Relaxed structures: MgSe

In MgSe, every Mg atom was replaced by Ca or Pb. Each began in the structure of MgSe, and the atoms and the lattice relaxed within its symmetry.

CaSe (Fm-3m), relaxed in LDA (CP2K):
{"group": "Fm-3m", "cell": {"a": 5.817}, "sites": [["Ca", "4a", 0, 0, 0], ["Se", "4b", 0, 0, 0.5]]}
